Relaxed structures from a DFT study of H on O's site in LiTaO3 (R3c)

They can include metastable forms and reference structures, such as a clean host or a free molecule. Learned potentials proposed many of the starting structures, and made any amorphous part.

A periodic cell (HLi16O47Ta16, charge +1), relaxed in r2SCAN:
80
Lattice="5.1374 -8.8982 0 -5.1374 -8.8982 0 -5.1374 -2.9661 -9.201" pbc="T T T"
Li -7.684 -16.311 -9.178
Li -2.624 -16.325 -9.161
Li -5.134 -11.864 -9.151
Ta -5.139 -14.818 -8.485
Ta -7.704 -10.377 -8.482
Ta -2.578 -10.379 -8.476
Ta -5.162 -5.988 -8.521
O -4.219 -19.466 -7.488
O -4.121 -16.14 -7.526
O -6.769 -15.056 -7.509
O -1.633 -15.012 -7.492
O -4.496 -13.289 -7.521
O -6.714 -11.701 -7.514
O -1.547 -11.662 -7.468
O -4.221 -10.583 -7.517
O -7.061 -8.841 -7.525
O -1.922 -8.846 -7.531
O -4.142 -7.258 -7.517
O -4.441 -4.433 -7.521
Li -5.122 -17.742 -6.949
Li -7.62 -13.39 -6.862
Li -2.593 -13.327 -6.859
Li -5.146 -8.912 -6.85
Ta 0.08 -11.98 -6.281
Ta -2.568 -16.311 -6.187
Ta -5.144 -11.856 -6.181
Ta -2.585 -7.434 -6.184
O -3.59 -17.655 -5.237
O -3.214 -14.78 -5.219
O -6.15 -13.186 -5.228
O -0.996 -13.12 -5.203
O -3.505 -12.064 -5.205
H -0.572 -10.371 -5.21
O -5.789 -10.325 -5.221
O -3.583 -8.75 -5.221
O -0.922 -7.711 -5.23
O -6.07 -7.613 -5.21
O -3.192 -5.889 -5.224
O -3.499 -3.151 -5.192
Li -5.155 -14.815 -4.616
Li 2.571 -10.387 -4.572
Li 0.007 -14.829 -4.54
Li -2.681 -10.387 -4.482
Ta -2.579 -13.349 -3.878
Ta -5.156 -8.888 -3.878
Ta 0.053 -8.857 -3.855
Ta -2.561 -4.452 -3.871
O -1.624 -9.159 -2.975
O -1.656 -18.004 -2.914
O -1.561 -14.664 -2.927
O -4.22 -13.557 -2.901
O 0.931 -13.559 -2.92
O -1.938 -11.82 -2.912
O -4.133 -10.209 -2.921
O 1.001 -10.245 -2.937
O -4.494 -7.364 -2.92
O 0.673 -7.378 -2.892
O -1.553 -5.79 -2.928
O -1.906 -2.928 -2.906
Li -0.01 -11.877 -2.287
Li -5.127 -11.84 -2.316
Li -2.575 -7.433 -2.293
Li 2.613 -7.413 -2.235
Ta -0.002 -14.826 -1.58
Ta -2.568 -10.388 -1.577
Ta 2.565 -10.392 -1.578
Ta -0.005 -5.928 -1.576
O -1.017 -16.149 -0.627
O -0.64 -13.287 -0.629
O -3.581 -11.709 -0.622
O 1.569 -11.708 -0.616
O -0.927 -10.575 -0.608
O 1.934 -8.857 -0.608
O -3.206 -8.838 -0.636
O -1.004 -7.255 -0.617
O -3.505 -6.137 -0.601
O 1.631 -6.131 -0.603
O -0.685 -4.415 -0.6
O -0.924 -1.684 -0.601
Li -5.146 -8.879 -0.076

A periodic cell (HLi38O113Ta38, charge +1), relaxed in r2SCAN:
190
Lattice="7.706 10.3812 4.6005 12.8434 -1.483 -4.6005 -5.1374 11.8642 -4.6005" pbc="T T T"
O 8.392 8.924 -7.541
O 6.158 10.563 -7.485
O 8.613 11.669 -7.499
Li 5.118 8.904 -6.86
Li 10.329 8.868 -6.868
Li 7.718 13.386 -6.94
Ta 7.782 10.254 -6.281
Ta 10.274 5.928 -6.173
Ta 2.563 10.374 -6.177
Ta 10.274 14.828 -6.183
O 12.2 3.013 -5.219
O 9.275 4.605 -5.215
O 6.793 5.724 -5.217
O 11.92 5.725 -5.215
O 4.512 7.472 -5.225
O 9.627 7.472 -5.233
O 1.561 9.051 -5.217
O 6.718 9.108 -5.211
O 11.835 9.056 -5.222
O -0.924 10.171 -5.214
O 4.212 10.175 -5.219
O 9.35 10.193 -5.218
O 1.915 11.908 -5.218
H 7.129 11.864 -5.237
O 12.199 11.912 -5.215
O 4.127 13.49 -5.223
O 9.244 13.476 -5.245
O 6.789 14.54 -5.237
O 11.912 14.61 -5.218
O 9.625 16.346 -5.211
O 11.838 17.948 -5.218
Li 10.278 2.961 -4.567
Li 2.575 7.411 -4.563
Li 12.849 7.414 -4.563
Li -0.009 11.861 -4.562
Li 10.275 11.855 -4.568
Li 7.693 16.311 -4.582
Li 12.823 16.297 -4.566
Li 7.709 7.412 -4.547
Li 5.044 11.854 -4.496
Ta 10.267 0 -3.88
Ta 7.704 4.448 -3.877
Ta 12.839 4.451 -3.876
Ta 0.007 8.908 -3.862
Ta 5.128 8.894 -3.871
Ta 10.28 8.887 -3.867
Ta -2.564 13.343 -3.879
Ta 2.551 13.336 -3.883
Ta 12.84 13.342 -3.87
Ta 7.759 13.395 -3.851
Ta 15.386 17.716 -3.933
Ta 10.276 17.79 -3.873
O 6.076 13.093 -2.986
O 8.626 -0.212 -2.917
O 5.774 1.528 -2.918
O 10.927 1.523 -2.922
O 3.568 3.124 -2.917
O 8.711 3.116 -2.916
O 13.852 3.126 -2.925
O 6.058 4.237 -2.917
O 11.202 4.23 -2.907
O 3.212 5.98 -2.922
O 8.352 5.97 -2.913
O 13.487 5.98 -2.919
O 1.003 7.575 -2.916
O 6.145 7.576 -2.924
O 11.276 7.567 -2.916
O -1.644 8.679 -2.92
O 3.489 8.692 -2.918
O 8.628 8.685 -2.922
O 13.763 8.689 -2.919
O 0.648 10.436 -2.915
O 5.781 10.43 -2.927
O 10.92 10.423 -2.919
O 16.059 10.426 -2.919
O -1.572 12.02 -2.915
O 3.574 12.022 -2.93
O 8.703 12.004 -2.947
O 13.846 12.022 -2.914
O 0.913 13.142 -2.916
O 11.191 13.14 -2.921
O 16.337 13.131 -2.926
O -1.928 14.871 -2.917
O 3.217 14.871 -2.925
O 8.383 14.875 -2.913
O 13.492 14.882 -2.925
O 1.004 16.466 -2.92
O 6.159 16.457 -2.93
O 11.286 16.474 -2.915
O 16.412 16.464 -2.925
O 3.493 17.58 -2.921
O 8.628 17.582 -2.913
O 13.776 17.599 -2.917
O 10.914 19.324 -2.917
Li 7.695 1.474 -2.266
Li 0 5.929 -2.263
Li 5.137 5.929 -2.265
Li 10.276 5.92 -2.258
Li 15.411 5.926 -2.263
Li 2.57 10.381 -2.258
Li 7.704 10.371 -2.277
Li 12.843 10.376 -2.261
Li -0.006 14.827 -2.259
Li 5.152 14.811 -2.284
Li 15.414 14.815 -2.259
Li 7.705 19.28 -2.263
Li 10.301 14.833 -2.24
Ta 10.261 2.949 -1.585
Ta -0.005 2.964 -1.577
Ta 5.133 2.966 -1.58
Ta 2.567 7.408 -1.571
Ta 7.708 7.41 -1.575
Ta 12.849 7.412 -1.572
Ta 17.98 7.406 -1.576
Ta -0.002 11.866 -1.566
Ta 5.144 11.853 -1.574
Ta 10.275 11.858 -1.577
Ta 15.409 11.858 -1.577
Ta 2.583 16.274 -1.6
Ta 7.698 16.341 -1.553
Ta 12.85 16.307 -1.574
Ta 5.138 20.761 -1.574
O 1.919 0.041 -0.609
O 4.126 1.644 -0.612
O 1.64 2.75 -0.612
O 6.782 2.754 -0.619
O 4.489 4.493 -0.617
O 9.648 4.476 -0.611
O 1.564 6.091 -0.618
O 6.7 6.089 -0.617
O 11.841 6.09 -0.62
O 4.216 7.203 -0.615
O 9.355 7.194 -0.615
O 14.493 7.2 -0.616
O 1.931 8.947 -0.619
O 7.065 8.943 -0.62
O 12.199 8.943 -0.618
O 17.345 8.935 -0.605
O 4.141 10.542 -0.618
O 9.271 10.54 -0.62
O 14.408 10.539 -0.616
O 19.54 10.54 -0.621
O 17.059 11.649 -0.614
O 1.65 11.657 -0.619
O 6.789 11.66 -0.623
O 11.917 11.653 -0.62
O 4.508 13.404 -0.647
O 9.633 13.396 -0.627
O 14.773 13.393 -0.62
O 1.566 14.987 -0.619
O 6.709 14.987 -0.628
O 11.845 14.993 -0.617
O 4.215 16.11 -0.62
O 9.351 16.109 -0.617
O 1.912 17.83 -0.63
O 7.051 17.851 -0.612
O 4.129 19.427 -0.628
O 1.651 20.55 -0.612
Li 2.562 4.445 0.035
Li 7.709 4.445 0.029
Li 5.14 8.893 0.038
Li 10.272 8.892 0.036
Li 15.411 8.891 0.038
Li 2.578 13.342 0.034
Li 7.71 13.345 0.04
Li 12.844 13.342 0.036
Li 5.138 17.794 0.043
Ta 5.137 5.925 0.722
Ta 10.282 5.927 0.726
Ta 2.565 10.378 0.728
Ta 7.706 10.379 0.724
Ta 12.841 10.377 0.724
Ta 5.139 14.828 0.721
Ta 10.27 14.828 0.726
O 3.49 5.714 1.691
O 5.781 7.455 1.685
O 10.92 7.456 1.686
O 3.573 9.056 1.687
O 8.713 9.057 1.68
O 13.844 9.056 1.684
O 6.059 10.167 1.683
O 11.193 10.169 1.686
O 8.348 11.911 1.681
O 6.139 13.504 1.678
O 8.625 14.621 1.682
O 5.78 16.359 1.681
Li 7.71 7.411 2.311
Li 5.139 11.857 2.334
Li 10.269 11.86 2.335
Li 7.696 10.388 4.578

A periodic cell (HLi16O47Ta16, charge +1), relaxed in HSE06:
80
Lattice="5.1374 -8.8982 0 -5.1374 -8.8982 0 -5.1374 -2.9661 -9.201" pbc="T T T"
Li -7.682 -16.312 -9.186
Li -2.621 -16.326 -9.173
Li -5.133 -11.864 -9.163
Ta -5.138 -14.819 -8.485
Ta -7.704 -10.377 -8.481
Ta -2.577 -10.379 -8.473
Ta -5.16 -5.986 -8.514
O -4.21 -19.481 -7.483
O -4.115 -16.122 -7.523
O -6.757 -15.066 -7.508
O -1.622 -15.028 -7.49
O -4.515 -13.292 -7.517
O -6.709 -11.684 -7.511
O -1.545 -11.65 -7.466
O -4.208 -10.597 -7.514
O -1.937 -8.851 -7.526
O -7.08 -8.846 -7.521
O -4.135 -7.243 -7.513
O -4.458 -4.43 -7.517
Li -5.122 -17.743 -6.959
Li -7.62 -13.392 -6.875
Li -2.594 -13.332 -6.87
Li -5.146 -8.914 -6.862
Ta 0.082 -12.001 -6.295
Ta -2.569 -16.314 -6.183
Ta -5.144 -11.855 -6.176
Ta -2.581 -7.435 -6.181
O -3.601 -17.637 -5.227
O -3.195 -14.783 -5.214
O -6.156 -13.168 -5.224
O -0.999 -13.106 -5.203
O -3.516 -12.078 -5.201
H -0.562 -10.391 -5.229
O -5.774 -10.329 -5.218
O -3.588 -8.729 -5.217
O -0.931 -7.72 -5.226
O -6.082 -7.628 -5.207
O -3.174 -5.892 -5.221
O -3.514 -3.164 -5.194
Li -5.154 -14.812 -4.626
Li 2.567 -10.387 -4.585
Li 0.007 -14.832 -4.55
Li -2.688 -10.385 -4.489
Ta -2.581 -13.348 -3.872
Ta -5.157 -8.89 -3.876
Ta -2.56 -4.455 -3.866
Ta 0.046 -8.851 -3.849
O -1.615 -9.167 -2.974
O -1.646 -18.014 -2.911
O -1.557 -14.646 -2.922
O -4.21 -13.569 -2.898
O 0.941 -13.571 -2.92
O -1.953 -11.82 -2.913
O -4.131 -10.191 -2.915
O 1.003 -10.22 -2.934
O -4.513 -7.368 -2.917
O 0.657 -7.378 -2.888
O -1.546 -5.772 -2.92
O -1.925 -2.931 -2.907
Li -0.009 -11.876 -2.301
Li -5.128 -11.841 -2.329
Li -2.577 -7.433 -2.301
Li -2.524 -16.31 -2.244
Ta 0 -14.825 -1.577
Ta -2.566 -10.389 -1.576
Ta 2.566 -10.394 -1.575
Ta -0.005 -5.925 -1.564
O -1.019 -16.132 -0.623
O -0.622 -13.291 -0.627
O -3.582 -11.691 -0.618
O 1.565 -11.691 -0.615
O -0.937 -10.587 -0.607
O 1.952 -8.859 -0.607
O -3.19 -8.843 -0.633
O -1.008 -7.239 -0.614
O -3.515 -6.148 -0.599
O 1.624 -6.143 -0.6
O -0.66 -4.41 -0.593
O -0.935 -1.696 -0.599
Li -5.145 -8.881 -0.094

A periodic cell (HLi16O47Ta16, net moment 1 μB), relaxed in HSE06:
80
Lattice="5.1374 -8.8982 0 -5.1374 -8.8982 0 -5.1374 -2.9661 -9.201" pbc="T T T"
Li -2.592 -16.313 -9.18
Li -5.134 -11.85 -9.173
Li -2.562 -7.443 -9.189
Ta -5.145 -14.818 -8.484
Ta -7.705 -10.384 -8.479
Ta -2.587 -10.4 -8.49
Ta -5.13 -5.934 -8.478
O -4.207 -19.464 -7.489
O -4.119 -16.122 -7.522
O -6.76 -15.057 -7.506
O -1.622 -15.036 -7.492
O -4.504 -13.296 -7.525
O -6.714 -11.691 -7.509
O -1.599 -11.665 -7.513
O -4.23 -10.599 -7.531
O -7.076 -8.85 -7.518
O -1.936 -8.857 -7.538
O -4.129 -7.257 -7.511
O -4.479 -4.42 -7.537
Li -5.138 -17.746 -6.96
Li -2.567 -13.327 -6.878
Li -5.14 -8.916 -6.888
Li -2.549 -4.473 -6.844
Ta -2.566 -16.311 -6.189
Ta -5.139 -11.865 -6.179
Ta 0.033 -11.903 -6.234
Ta -2.582 -7.449 -6.191
O -3.59 -17.64 -5.233
O -3.199 -14.789 -5.213
O -6.106 -13.193 -5.22
O -1.013 -13.117 -5.198
O -3.509 -12.068 -5.205
O -5.771 -10.336 -5.217
H -0.586 -10.35 -5.189
O -3.584 -8.743 -5.217
O -0.923 -7.731 -5.237
O -6.079 -7.626 -5.208
O -3.167 -5.92 -5.215
O -3.414 -3.204 -5.181
Li 0.014 -14.81 -4.567
Li -0.024 -5.93 -4.589
Li -2.579 -1.512 -4.593
Li -2.671 -10.383 -4.49
Ta -2.573 -13.348 -3.88
Ta -5.157 -8.891 -3.879
Ta 0.056 -8.856 -3.853
Ta -2.573 -4.417 -3.905
O -1.613 -9.162 -2.969
O -1.642 -18.007 -2.914
O -1.556 -14.645 -2.92
O -4.202 -13.559 -2.904
O 0.945 -13.578 -2.918
O -1.949 -11.817 -2.912
O -4.131 -10.195 -2.914
O 1.011 -10.234 -2.945
O -4.506 -7.373 -2.918
O 0.66 -7.38 -2.902
O -1.529 -5.776 -2.934
O -1.899 -2.928 -2.89
Li -5.128 -11.852 -2.297
Li 0 -11.88 -2.316
Li -2.556 -7.411 -2.31
Li 2.591 -7.4 -2.23
Ta 0.006 -14.828 -1.581
Ta -2.567 -10.386 -1.577
Ta 2.575 -10.402 -1.585
Ta -0.031 -5.899 -1.572
O -1.014 -16.135 -0.633
O -0.624 -13.295 -0.624
O -3.574 -11.694 -0.621
O 1.56 -11.69 -0.618
O -0.937 -10.583 -0.608
O 1.937 -8.859 -0.636
O -3.197 -8.846 -0.628
O -1.016 -7.24 -0.618
O -3.51 -6.143 -0.6
O 1.616 -6.141 -0.629
O -0.657 -4.4 -0.6
O -0.936 -1.696 -0.606
Li -0.019 -17.792 -0.027

A periodic cell (HLi16O47Ta16, charge +1), relaxed in DD-RSH-CAM:
80
Lattice="5.1374 -8.8982 0 -5.1374 -8.8982 0 -5.1374 -2.9661 -9.201" pbc="T T T"
Li -7.681 -16.315 -9.192
Li -2.622 -16.326 -9.181
Li -5.132 -11.865 -9.169
Ta -5.138 -14.82 -8.485
Ta -7.705 -10.379 -8.481
Ta -2.572 -10.383 -8.472
Ta -5.16 -5.993 -8.519
O -4.198 -19.5 -7.486
O -4.109 -16.109 -7.521
O -6.746 -15.08 -7.504
O -1.608 -15.044 -7.489
O -4.533 -13.297 -7.514
O -6.701 -11.668 -7.51
O -1.537 -11.645 -7.472
O -4.194 -10.612 -7.511
O -1.953 -8.856 -7.521
O -7.097 -8.849 -7.517
O -4.127 -7.227 -7.511
O -4.473 -4.434 -7.516
Li -5.119 -17.745 -6.967
Li -7.614 -13.395 -6.883
Li -2.597 -13.336 -6.878
Li -5.145 -8.915 -6.869
Ta 0.078 -11.998 -6.292
Ta -2.571 -16.314 -6.182
Ta -5.144 -11.855 -6.178
Ta -2.578 -7.438 -6.181
O -3.607 -17.615 -5.221
O -3.178 -14.785 -5.212
O -6.162 -13.151 -5.221
O -1.006 -13.097 -5.207
O -3.53 -12.092 -5.197
H -0.559 -10.379 -5.224
O -5.757 -10.333 -5.215
O -3.597 -8.711 -5.213
O -0.941 -7.728 -5.22
O -6.095 -7.643 -5.204
O -3.156 -5.897 -5.219
O -3.525 -3.181 -5.195
Li -5.152 -14.804 -4.632
Li 0.008 -14.837 -4.553
Li 2.562 -10.387 -4.595
Li -2.702 -10.383 -4.489
Ta -2.579 -13.348 -3.875
Ta -5.159 -8.889 -3.876
Ta -2.561 -4.453 -3.87
Ta 0.047 -8.844 -3.845
O -1.605 -9.175 -2.966
O -1.633 -18.027 -2.906
O -1.55 -14.628 -2.918
O -4.195 -13.58 -2.894
O 0.953 -13.585 -2.916
O -1.971 -11.821 -2.911
O -4.127 -10.175 -2.911
O 1.011 -10.199 -2.928
O -4.531 -7.37 -2.913
O 0.643 -7.376 -2.883
O -1.54 -5.751 -2.916
O -1.944 -2.932 -2.905
Li -0.008 -11.874 -2.312
Li -5.129 -11.841 -2.34
Li -2.58 -7.428 -2.306
Li -2.521 -16.309 -2.249
Ta -0.001 -14.824 -1.578
Ta -2.566 -10.39 -1.576
Ta 2.567 -10.391 -1.577
Ta -0.001 -5.926 -1.566
O -1.024 -16.117 -0.622
O -0.606 -13.294 -0.622
O -3.588 -11.675 -0.615
O 1.558 -11.674 -0.613
O -0.948 -10.602 -0.604
O 1.969 -8.861 -0.604
O -3.173 -8.846 -0.63
O -1.014 -7.22 -0.61
O -3.525 -6.161 -0.596
O 1.614 -6.158 -0.595
O -0.642 -4.414 -0.592
O -0.944 -1.713 -0.597
Li -5.144 -8.882 -0.115

A periodic cell (HLi16O47Ta16, net moment 1 μB), relaxed in DD-RSH-CAM:
80
Lattice="5.1374 -8.8982 0 -5.1374 -8.8982 0 -5.1374 -2.9661 -9.201" pbc="T T T"
Li -2.593 -16.314 -9.188
Li -5.135 -11.848 -9.18
Li -2.561 -7.445 -9.196
Ta -5.145 -14.818 -8.485
Ta -7.705 -10.383 -8.479
Ta -2.586 -10.401 -8.492
Ta -5.128 -5.938 -8.48
O -4.197 -19.48 -7.49
O -4.114 -16.107 -7.519
O -6.747 -15.072 -7.502
O -1.61 -15.052 -7.489
O -4.522 -13.299 -7.521
O -6.706 -11.674 -7.507
O -1.597 -11.663 -7.53
O -4.217 -10.612 -7.528
O -7.094 -8.853 -7.514
O -1.953 -8.861 -7.533
O -4.122 -7.242 -7.508
O -4.488 -4.43 -7.544
Li -5.137 -17.746 -6.969
Li -2.568 -13.33 -6.888
Li -5.14 -8.917 -6.896
Li -2.546 -4.474 -6.851
Ta -2.566 -16.311 -6.189
Ta -5.14 -11.864 -6.18
Ta 0.03 -11.91 -6.24
Ta -2.58 -7.449 -6.191
O -3.597 -17.62 -5.226
O -3.182 -14.792 -5.209
O -6.11 -13.176 -5.216
O -1.021 -13.105 -5.194
O -3.52 -12.081 -5.202
H -0.577 -10.357 -5.186
O -5.754 -10.34 -5.213
O -3.592 -8.724 -5.213
O -0.934 -7.742 -5.231
O -6.091 -7.641 -5.205
O -3.148 -5.924 -5.211
O -3.417 -3.223 -5.175
Li 0.014 -14.812 -4.573
Li -0.023 -5.923 -4.596
Li -2.582 -1.514 -4.602
Li -2.683 -10.381 -4.491
Ta -2.571 -13.346 -3.88
Ta -5.159 -8.89 -3.88
Ta -2.573 -4.416 -3.907
Ta 0.054 -8.85 -3.849
O -1.602 -9.171 -2.961
O -1.631 -18.021 -2.91
O -1.549 -14.627 -2.917
O -4.189 -13.571 -2.9
O 0.958 -13.591 -2.914
O -1.967 -11.818 -2.909
O -4.126 -10.177 -2.91
O 1.016 -10.214 -2.941
O -4.525 -7.375 -2.915
O 0.646 -7.377 -2.898
O -1.521 -5.759 -2.93
O -1.918 -2.931 -2.884
Li -5.129 -11.851 -2.307
Li 0.001 -11.879 -2.324
Li -2.558 -7.407 -2.316
Li 2.593 -7.398 -2.236
Ta 0.006 -14.826 -1.582
Ta -2.567 -10.387 -1.577
Ta 2.574 -10.401 -1.585
Ta -0.028 -5.896 -1.572
O -1.02 -16.118 -0.632
O -0.606 -13.298 -0.62
O -3.58 -11.68 -0.621
O 1.554 -11.673 -0.614
O -0.949 -10.597 -0.604
O 1.951 -8.86 -0.637
O -3.179 -8.849 -0.626
O -1.021 -7.221 -0.615
O -3.522 -6.156 -0.596
O 1.606 -6.153 -0.626
O -0.641 -4.402 -0.598
O -0.947 -1.711 -0.605
Li -0.019 -17.794 -0.042
